Crystal record: LaBi2 (Pnma)

LaBi2 was modelled from LaAs2 (P21/c) by replacing As by Bi.

How was it computed?
VASP relaxed the cell in PBEsol, with PBE PAW potentials (La, Bi_d), a 450 eV cutoff, Gaussian smearing of 0.1 eV. That geometry also served for r2SCAN (VASP) and TASK (VASP).

Computing times, on virtual CPUs of a shared Intel Xeon server
Method | k-points | One run
PBEsol (VASP) | 8×4×3 | 4.7 min on 8 CPUs
r2SCAN (VASP) | 8×4×3 | 3.9 min on 12 CPUs
TASK (VASP) | 8×4×3 | 6.6 min on 12 CPUs
HSE06 (VASP) | 4×3×2 | 23 min on 16 CPUs
One run is the wall time to compute the 12-atom cell from scratch, at fixed geometry with those k-points, plus any analysis of its bands, orbitals and charges, which differs between methods.

PBEsol: This metal's shear constants change too much with the k-mesh or smearing to give. TASK is a meta-GGA for band gaps, whose exchange depends strongly on the kinetic energy density, with LDA correlation. The density of states is a broadened average over interpolated bands, and can be 20% or more from the value at the Fermi level itself.

What does the calculation predict?
Property | Method and value
Formation energy (eV/atom) | PBEsol gives −0.763
Volume per atom (Å³) | PBEsol gives 30.85
Bulk modulus (GPa) | PBEsol gives 55
Density of states within 0.4 eV of E_F (states/eV per atom) | PBEsol gives 0.53, r2SCAN gives 0.48, TASK gives 0.44
Highest phonon at Γ (cm⁻¹) | PBEsol gives 124

It has no band gap in PBEsol. The machine-learned potential SevenNet-0 has no result, as it relaxes the crystal to another structure.

What is known of its stability?
At 0 K, PBEsol finds no imaginary vibration at the zone centre.

Where are the atoms?
data_LaBi2
_symmetry_space_group_name_H-M 'Pnma'
_symmetry_Int_Tables_number 62
_cell_length_a 6.939
_cell_length_b 4.812
_cell_length_c 11.085
_cell_angle_alpha 90
_cell_angle_beta 90
_cell_angle_gamma 90
loop_
_atom_site_label
_atom_site_fract_x
_atom_site_fract_y
_atom_site_fract_z
Bi1 0.1306 0.25 0.0618
Bi2 0.1342 0.25 0.7133
La1 0.1547 0.25 0.3767